Relaxed structures: InGaSSe

In InGaSSe, one In atom in 7 was replaced by Zn, Cd or Pb. All runs used one cell of 28 atoms, in which the atoms and the lattice relaxed.

Zn substituting for In in InGaSSe (R3m), 1 in 7, relaxed in PBE+D3(BJ) (GPAW):
{"group": "R3", "cell": {"a": 10.078, "c": 23.431}, "sites": [["Ga", "3a", 0, 0, 0.4648], ["Ga", "9b", 0.047, 0.8093, 0.1216], ["Ga", "9b", 0.1436, 0.4291, 0.4552], ["In", "9b", 0.0501, 0.81, 0.2332], ["In", "9b", 0.1427, 0.427, 0.5668], ["S", "3a", 0, 0, 0.7455], ["S", "9b", 0.0474, 0.8112, 0.4149], ["S", "9b", 0.1424, 0.428, 0.7458], ["Se", "3a", 0, 0, 0.9591], ["Se", "9b", 0.0452, 0.8165, 0.622], ["Se", "9b", 0.1445, 0.4283, 0.9592], ["Zn", "3a", 0, 0, 0.5702]]}

Cd substituting for In in InGaSSe (R3m), 1 in 7, relaxed in PBE+D3(BJ) (GPAW):
{"group": "R3", "cell": {"a": 10.114, "c": 23.525}, "sites": [["Cd", "3a", 0, 0, 0.2806], ["Ga", "3a", 0, 0, 0.1714], ["Ga", "9b", 0.0467, 0.808, 0.8363], ["Ga", "9b", 0.1436, 0.428, 0.1701], ["In", "9b", 0.0476, 0.8061, 0.9476], ["In", "9b", 0.1434, 0.4258, 0.2816], ["S", "3a", 0, 0, 0.4614], ["S", "9b", 0.0481, 0.8087, 0.1269], ["S", "9b", 0.1419, 0.4284, 0.4613], ["Se", "3a", 0, 0, 0.6726], ["Se", "9b", 0.0473, 0.8084, 0.3406], ["Se", "9b", 0.1427, 0.4298, 0.6722]]}

Pb substituting for In in InGaSSe (R3m), 1 in 7, relaxed in PBE+D3(BJ) (GPAW):
{"group": "R3", "cell": {"a": 10.122, "c": 24.064}, "sites": [["Ga", "3a", 0, 0, 0.841], ["Ga", "9b", 0.0483, 0.2382, 0.4953], ["Ga", "9b", 0.1397, 0.7106, 0.8286], ["In", "9b", 0.0496, 0.2394, 0.3862], ["In", "9b", 0.1399, 0.7123, 0.7195], ["Pb", "3a", 0, 0, 0.721], ["S", "3a", 0, 0, 0.5357], ["S", "9b", 0.0437, 0.2363, 0.2025], ["S", "9b", 0.1311, 0.7174, 0.5407], ["Se", "3a", 0, 0, 0.3286], ["Se", "9b", 0.0455, 0.2375, 0.9954], ["Se", "9b", 0.138, 0.7155, 0.3244]]}
